Relaxed structures: YSc2Al3N6

In YSc2Al3N6, one N atom in 24 (next to 6 Al) was replaced by C, P or S. All runs used one cell of 48 atoms, in which the atoms and the lattice relaxed.

YSc2Al3N6 (P-3m1), relaxed in PBEsol:
{"group": "P-3m1", "cell": {"a": 3.069, "c": 15.066}, "sites": [["Al", "1a", 0, 0, 0], ["Al", "2d", "1/3", "2/3", 0.1536], ["N", "2c", 0, 0, 0.2278], ["N", "2d", "1/3", "2/3", 0.4011], ["N", "2d", "1/3", "2/3", 0.9235], ["Sc", "2d", "1/3", "2/3", 0.6854], ["Y", "1b", 0, 0, 0.5]]}

C substituting for N (next to 6 Al) in YSc2Al3N6 (P-3m1), 1 in 24, spin-polarized, relaxed in PBEsol:
{"group": "P3m1", "cell": {"a": 6.166, "c": 15.018}, "sites": [["Al", "1a", 0, 0, 0.8479], ["Al", "1b", "1/3", "2/3", 0.9983], ["Al", "1c", "2/3", "1/3", 0.1552], ["Al", "3d", 0.1698, 0.3396, 0.1516], ["Al", "3d", 0.3396, 0.1698, 0.0024], ["Al", "3d", 0.5009, 0.0018, 0.8463], ["C", "1a", 0, 0, 0.077], ["N", "1a", 0, 0, 0.5992], ["N", "1b", "1/3", "2/3", 0.2271], ["N", "1b", "1/3", "2/3", 0.7725], ["N", "1c", "2/3", "1/3", 0.4013], ["N", "1c", "2/3", "1/3", 0.9241], ["N", "3d", 0, 0.5, 0.0762], ["N", "3d", 0.0001, 0.5001, 0.5989], ["N", "3d", 0.1667, 0.3333, 0.4009], ["N", "3d", 0.167, 0.3339, 0.923], ["N", "3d", 0.334, 0.167, 0.7723], ["N", "3d", 0.3355, 0.1677, 0.2283], ["Sc", "1a", 0, 0, 0.3131], ["Sc", "1c", "2/3", "1/3", 0.6851], ["Sc", "3d", 0.0004, 0.5002, 0.3146], ["Sc", "3d", 0.1665, 0.333, 0.6855], ["Y", "1b", "1/3", "2/3", 0.5], ["Y", "3d", 0.3332, 0.1666, 0.4997]]}

P substituting for N (next to 6 Al) in YSc2Al3N6 (P-3m1), 1 in 24, relaxed in PBEsol:
48
Lattice="3.1109 -5.3884 -0.0004 3.1115 5.3888 0.0001 -0.0007 0.0008 15.1863" pbc="T T T"
P 1.551 0.901 1.14
N 3.109 -1.817 1.183
N 4.639 0.908 1.183
N 3.125 3.612 1.183
Al 3.007 -3.495 2.414
Al 1.518 -1.029 2.414
Al 4.661 -0.894 2.422
Al 3.238 1.839 2.414
N 4.656 -2.654 3.547
N 3.14 -0.01 3.547
N 6.188 -0.019 3.547
N 4.662 2.697 3.494
Sc 1.551 0.901 4.796
Sc 3.12 -1.78 4.855
Sc 4.666 0.883 4.855
Sc 3.088 3.601 4.855
N 3.106 -3.588 6.124
N 1.55 -0.896 6.124
N 4.662 -0.895 6.143
N 3.108 1.799 6.124
Y 3.108 -5.385 7.614
Y 4.661 -2.693 7.614
Y 3.104 0.004 7.614
Y 4.662 2.697 7.61
N 3.109 -1.793 9.091
N 1.551 0.901 9.093
N 4.661 0.899 9.091
N 3.105 3.597 9.092
Sc 3.108 -3.596 10.381
Sc 1.556 -0.89 10.381
Sc 4.662 -0.895 10.399
Sc 3.1 1.801 10.382
N 4.662 2.697 11.632
N 4.642 -2.685 11.706
N 3.122 0.017 11.706
N 3.111 5.371 11.707
Al 3.076 -1.842 12.777
Al 4.635 0.951 12.778
Al 3.164 3.593 12.777
Al 1.55 0.901 12.86
N 2.997 -3.637 13.928
N 1.647 -0.966 13.928
N 3.121 1.918 13.928
N 4.662 -0.895 14.036
Al 3.16 -0.23 15.134
Al 5.988 0.071 15.136
Al 4.664 2.697 15.125
Al 1.727 2.861 15.134

S substituting for N (next to 6 Al) in YSc2Al3N6 (P-3m1), 1 in 24, relaxed in PBEsol:
{"group": "P3m1", "cell": {"a": 6.178, "c": 15.228}, "sites": [["Al", "1a", 0, 0, 0.8443], ["Al", "1b", "1/3", "2/3", 0.9985], ["Al", "1c", "2/3", "1/3", 0.1569], ["Al", "3d", 0.0083, 0.5042, 0.8405], ["Al", "3d", 0.1789, 0.3578, 0.1615], ["Al", "3d", 0.3602, 0.1801, 0.9926], ["N", "1a", 0, 0, 0.5996], ["N", "1b", "1/3", "2/3", 0.2299], ["N", "1b", "1/3", "2/3", 0.77], ["N", "1c", "2/3", "1/3", 0.4025], ["N", "1c", "2/3", "1/3", 0.9222], ["N", "3d", 0.1667, 0.3335, 0.4016], ["N", "3d", 0.1684, 0.3367, 0.9214], ["N", "3d", 0.3339, 0.167, 0.7722], ["N", "3d", 0.3355, 0.1678, 0.2295], ["N", "3d", 0.5, 0.0001, 0.5996], ["N", "3d", 0.5001, 0.0001, 0.0763], ["S", "1a", 0, 0, 0.0759], ["Sc", "1a", 0, 0, 0.3172], ["Sc", "1c", "2/3", "1/3", 0.6835], ["Sc", "3d", 0.1662, 0.3323, 0.6825], ["Sc", "3d", 0.5018, 0.0036, 0.3205], ["Y", "1b", "1/3", "2/3", 0.501], ["Y", "3d", 0.3329, 0.1664, 0.5013]]}
